Relaxed structures: Ba2Ag4InSn3

In Ba2Ag4InSn3, one Sn atom in 9 (5-fold site) was replaced by Al, Ge or Cd. All runs used one cell of 30 atoms, in which the atoms and the lattice relaxed.

Ba2Ag4InSn3 (C222), relaxed in r2SCAN:
{"group": "C222", "cell": {"a": 6.822, "b": 6.838, "c": 11.497}, "sites": [["Ag", "2a", 0, 0, 0], ["Ag", "2b", 0, 0.5, 0], ["Ag", "4k", 0.25, 0.25, 0.3673], ["Ba", "4k", 0.25, 0.25, 0.7571], ["In", "2c", 0, 0.5, 0.5], ["Sn", "2d", 0, 0, 0.5], ["Sn", "4k", 0.25, 0.25, 0.1261]]}

Ba2Ag4InSn3 (C222), relaxed in PBEsol:
{"group": "C222", "cell": {"a": 6.731, "b": 6.748, "c": 11.358}, "sites": [["Ag", "2a", 0, 0, 0], ["Ag", "2b", 0, 0.5, 0], ["Ag", "4k", 0.25, 0.25, 0.3669], ["Ba", "4k", 0.25, 0.25, 0.7568], ["In", "2c", 0, 0.5, 0.5], ["Sn", "2d", 0, 0, 0.5], ["Sn", "4k", 0.25, 0.25, 0.1266]]}

Ba2Ag4InSn3 (C222), relaxed in HSE06:
{"group": "C222", "cell": {"a": 6.838, "b": 6.847, "c": 11.566}, "sites": [["Ag", "2a", 0, 0, 0], ["Ag", "2b", 0, 0.5, 0], ["Ag", "4k", 0.25, 0.25, 0.366], ["Ba", "4k", 0.25, 0.25, 0.7579], ["In", "2c", 0, 0.5, 0.5], ["Sn", "2d", 0, 0, 0.5], ["Sn", "4k", 0.25, 0.25, 0.1258]]}

Al substituting for Sn (5-fold site) in Ba2Ag4InSn3 (C222), 1 in 9, relaxed in r2SCAN:
30
Lattice="4.8192 -4.8249 0 9.6335 4.82 0 0 0 11.4273" pbc="T T T"
Sn 12.044 -0.004 1.343
Sn 2.409 -0.001 1.437
Sn 7.226 -0.002 1.437
Ba 4.819 -2.41 2.762
Ba 4.816 2.407 2.762
Ba 9.634 2.408 2.789
Ag 2.4 -0.014 4.209
Ag 7.235 0.011 4.209
Ag 12.044 -0.004 4.152
In 7.227 -2.414 5.72
Sn 4.818 -0.002 5.722
Sn 9.648 0.021 5.73
In 7.254 2.423 5.734
In 12.014 2.394 5.734
Sn 9.62 4.795 5.73
Ag 4.805 -2.422 7.245
Ag 9.649 -2.407 7.245
Ag 9.634 2.408 7.368
Ba 2.429 0.021 8.651
Ba 7.206 -0.024 8.651
Ba 12.044 -0.004 8.651
Sn 4.761 -2.47 10.037
Sn 9.693 -2.358 10.037
Al 9.634 2.408 9.986
Ag 7.227 -2.414 11.425
Ag 4.818 -0.002 11.423
Ag 9.599 0.169 11.371
Ag 7.395 2.372 11.378
Ag 11.874 2.445 11.378
Ag 9.67 4.648 11.371

Al substituting for Sn (5-fold site) in Ba2Ag4InSn3 (C222), 1 in 9, relaxed in PBEsol:
30
Lattice="4.7567 -4.7623 0 9.5057 4.7546 0 0 0 11.2883" pbc="T T T"
Sn 11.885 -0.006 1.332
Sn 2.378 0 1.428
Sn 7.13 -0.005 1.428
Ba 4.756 -2.38 2.729
Ba 4.752 2.375 2.729
Ba 9.507 2.375 2.766
Ag 11.885 -0.006 4.091
Ag 2.37 -0.012 4.156
Ag 7.138 0.007 4.156
In 7.132 -2.384 5.655
Sn 4.754 -0.003 5.658
Sn 9.523 0.009 5.659
In 7.146 2.391 5.661
In 11.868 2.358 5.661
Sn 9.491 4.74 5.659
Ag 4.746 -2.389 7.174
Ag 9.519 -2.379 7.174
Ag 9.507 2.375 7.25
Ba 2.397 0.02 8.545
Ba 7.111 -0.025 8.545
Ba 11.885 -0.006 8.543
Al 9.507 2.375 9.827
Sn 4.693 -2.444 9.922
Sn 9.572 -2.323 9.922
Ag 9.471 0.172 11.233
Ag 7.304 2.339 11.239
Ag 11.709 2.411 11.239
Ag 9.543 4.577 11.233
Ag 7.132 -2.384 11.286
Ag 4.754 -0.003 11.285

Al substituting for Sn (5-fold site) in Ba2Ag4InSn3 (C222), 1 in 9, relaxed in HSE06:
30
Lattice="4.8341 -4.8421 0 9.6515 4.8254 0 0 0 11.4862" pbc="T T T"
Sn 12.071 -0.014 1.325
Sn 2.42 0.003 1.447
Sn 7.238 -0.014 1.447
Ba 4.836 -2.416 2.777
Ba 4.821 2.405 2.777
Ba 9.654 2.407 2.781
Ag 12.071 -0.014 4.142
Ag 2.401 -0.024 4.223
Ag 7.256 0.013 4.223
In 7.246 -2.427 5.749
Sn 4.829 -0.006 5.749
Sn 9.678 0.025 5.76
In 7.282 2.433 5.763
In 12.027 2.381 5.763
Sn 9.631 4.79 5.76
Ag 4.81 -2.436 7.284
Ag 9.681 -2.417 7.284
Ag 9.654 2.407 7.438
Ba 2.436 0.019 8.694
Ba 7.221 -0.031 8.694
Ba 12.071 -0.014 8.711
Sn 4.781 -2.475 10.078
Sn 9.71 -2.378 10.078
Al 9.654 2.407 10.082
Ag 9.609 0.13 11.437
Ag 7.378 2.36 11.446
Ag 11.931 2.454 11.446
Ag 9.7 4.684 11.437
Ag 7.246 -2.427 11.482
Ag 4.829 -0.006 11.477

Ge substituting for Sn (5-fold site) in Ba2Ag4InSn3 (C222), 1 in 9, relaxed in r2SCAN:
30
Lattice="4.8044 -4.8059 0 9.6079 4.8049 0 0 0 11.4644" pbc="T T T"
Ag 7.206 -2.403 0.006
Ag 4.804 0 0.006
Sn 2.393 -0.009 1.443
Sn 7.215 0.008 1.443
Sn 12.01 -0.001 1.378
Ba 4.794 -2.416 2.744
Ba 9.619 -2.391 2.744
Ba 9.608 2.402 2.848
Ag 2.411 0.005 4.214
Ag 7.197 -0.006 4.214
Ag 12.01 -0.001 4.172
Sn 4.798 -4.788 5.739
In 2.423 -2.409 5.739
Sn 9.614 -0.019 5.739
In 7.185 2.408 5.739
In 7.206 -2.403 5.76
Sn 4.804 0 5.767
Ag 4.806 -2.404 7.322
Ag 9.606 -2.403 7.322
Ag 9.608 2.402 7.275
Ba 2.385 -0.016 8.708
Ba 7.223 0.015 8.708
Ba 12.01 -0.001 8.698
Ge 9.608 2.402 9.875
Sn 4.746 -2.46 10.11
Sn 9.667 -2.347 10.11
Ag 9.589 0.213 11.401
Ag 7.416 2.384 11.402
Ag 11.8 2.42 11.402
Ag 9.627 4.591 11.401

Ge substituting for Sn (5-fold site) in Ba2Ag4InSn3 (C222), 1 in 9, relaxed in PBEsol:
30
Lattice="4.7434 -4.7445 0 9.4859 4.7436 0 0 0 11.3156" pbc="T T T"
Ag 7.115 -2.373 0.005
Ag 4.743 0 0.004
Sn 2.362 -0.009 1.428
Sn 7.124 0.009 1.428
Sn 11.858 -0.001 1.364
Ba 4.732 -2.385 2.711
Ba 9.497 -2.36 2.711
Ba 9.486 2.371 2.817
Ag 11.858 -0.001 4.114
Ag 2.382 0.007 4.155
Ag 7.104 -0.008 4.155
Sn 4.739 -4.727 5.665
In 2.393 -2.377 5.665
In 7.115 -2.373 5.687
Sn 4.743 0 5.694
Sn 9.49 -0.018 5.665
In 7.093 2.376 5.665
Ag 4.746 -2.374 7.235
Ag 9.484 -2.372 7.235
Ag 9.486 2.371 7.18
Ba 2.36 -0.012 8.592
Ba 7.127 0.011 8.592
Ba 11.858 -0.001 8.576
Ge 9.486 2.371 9.738
Sn 4.678 -2.437 9.981
Sn 9.552 -2.308 9.981
Ag 9.467 0.214 11.251
Ag 7.326 2.354 11.252
Ag 11.646 2.389 11.252
Ag 9.505 4.529 11.251

Ge substituting for Sn (5-fold site) in Ba2Ag4InSn3 (C222), 1 in 9, relaxed in HSE06:
30
Lattice="4.8206 -4.8215 0 9.624 4.8042 0 0 0 11.5261" pbc="T T T"
Ag 7.225 -2.416 0.007
Ag 4.815 -0.006 0.005
Sn 12.037 -0.014 1.366
Sn 2.4 -0.01 1.451
Sn 7.23 -0.001 1.451
Ba 4.807 -2.427 2.751
Ba 9.643 -2.406 2.751
Ba 9.627 2.396 2.852
Ag 2.42 0.004 4.227
Ag 7.21 -0.015 4.227
Ag 12.037 -0.014 4.168
Sn 4.81 -4.802 5.765
In 2.433 -2.422 5.767
In 7.225 -2.416 5.796
Sn 4.815 -0.006 5.807
Sn 9.64 -0.031 5.765
In 7.197 2.41 5.767
Ag 9.627 2.396 7.326
Ag 4.819 -2.417 7.379
Ag 9.631 -2.416 7.379
Ba 2.388 -0.021 8.76
Ba 7.242 0.009 8.76
Ba 12.037 -0.014 8.755
Ge 9.627 2.396 9.935
Sn 4.758 -2.471 10.174
Sn 9.693 -2.362 10.174
Ag 9.603 0.198 11.463
Ag 7.426 2.374 11.463
Ag 11.828 2.419 11.463
Ag 9.651 4.595 11.463

Cd substituting for Sn (5-fold site) in Ba2Ag4InSn3 (C222), 1 in 9, relaxed in r2SCAN:
30
Lattice="4.8344 -4.8489 0 9.6723 4.8525 0 0 0 11.4567" pbc="T T T"
Ag 4.865 -4.654 0.047
Ag 9.64 -0.192 0.047
Ag 2.609 -2.392 0.056
Ag 7.063 2.394 0.056
Sn 2.433 0.016 1.432
Sn 7.238 -0.014 1.432
Sn 12.089 0.003 1.371
Ba 9.672 2.427 2.707
Ba 4.852 -2.404 2.833
Ba 4.819 2.406 2.833
Ag 2.388 -0.034 4.215
Ag 7.283 0.036 4.215
Ag 12.089 0.003 4.159
In 7.253 -2.423 5.705
Sn 4.836 0.001 5.698
Sn 9.697 0.068 5.738
In 12.009 2.398 5.738
In 7.334 2.457 5.738
Sn 9.646 4.786 5.738
Ag 4.801 -2.44 7.152
Ag 4.871 2.443 7.152
Ag 9.672 2.427 7.427
Ba 2.402 -0.01 8.622
Ba 7.269 0.013 8.622
Ba 12.089 0.003 8.726
Sn 4.901 -2.352 9.898
Sn 4.77 2.354 9.898
Cd 9.672 2.427 10.294
Ag 7.253 -2.423 11.426
Ag 4.836 0.001 11.423

Cd substituting for Sn (5-fold site) in Ba2Ag4InSn3 (C222), 1 in 9, relaxed in PBEsol:
30
Lattice="4.7689 -4.7831 0 9.5466 4.7918 0 0 0 11.3125" pbc="T T T"
Ag 4.806 -4.598 0.037
Ag 2.566 -2.353 0.046
Ag 9.507 -0.179 0.037
Ag 6.977 2.359 0.046
Sn 2.404 0.02 1.43
Sn 7.14 -0.014 1.43
Sn 11.93 0.007 1.353
Ba 9.545 2.399 2.664
Ba 4.786 -2.373 2.8
Ba 4.758 2.378 2.8
Ag 11.93 0.007 4.093
Ag 2.355 -0.031 4.164
Ag 7.188 0.036 4.164
In 7.156 -2.389 5.635
Sn 4.772 0.003 5.63
Sn 9.574 0.069 5.664
In 7.235 2.43 5.66
In 11.856 2.367 5.66
Sn 9.516 4.729 5.664
Ag 4.736 -2.407 7.069
Ag 4.807 2.413 7.069
Ag 9.545 2.399 7.332
Ba 2.362 -0.016 8.513
Ba 7.181 0.022 8.513
Ba 11.93 0.007 8.622
Sn 4.84 -2.314 9.773
Sn 4.704 2.32 9.773
Cd 9.545 2.399 10.152
Ag 7.156 -2.389 11.292
Ag 4.772 0.003 11.289

Cd substituting for Sn (5-fold site) in Ba2Ag4InSn3 (C222), 1 in 9, relaxed in HSE06:
30
Lattice="4.8491 -4.8654 0 9.7029 4.8701 0 0 0 11.5206" pbc="T T T"
Ag 4.875 -4.634 0.058
Ag 2.652 -2.404 0.068
Ag 9.675 -0.228 0.058
Ag 7.05 2.407 0.068
Sn 2.439 0.016 1.428
Sn 7.262 -0.013 1.428
Sn 12.127 0.004 1.378
Ba 9.702 2.437 2.718
Ba 4.871 -2.407 2.849
Ba 4.83 2.41 2.849
Ag 2.393 -0.035 4.218
Ag 7.308 0.038 4.218
Ag 12.127 0.004 4.172
In 7.275 -2.431 5.734
Sn 4.851 0.002 5.723
Sn 9.724 0.079 5.771
In 12.036 2.411 5.77
In 7.368 2.462 5.77
Sn 9.68 4.794 5.771
Ag 4.808 -2.451 7.193
Ag 4.894 2.454 7.193
Ag 9.702 2.437 7.495
Ba 2.415 -0.004 8.666
Ba 7.286 0.007 8.666
Ba 12.127 0.004 8.775
Sn 4.933 -2.345 9.942
Sn 4.768 2.348 9.942
Cd 9.702 2.437 10.392
Ag 7.275 -2.431 11.488
Ag 4.851 0.002 11.483
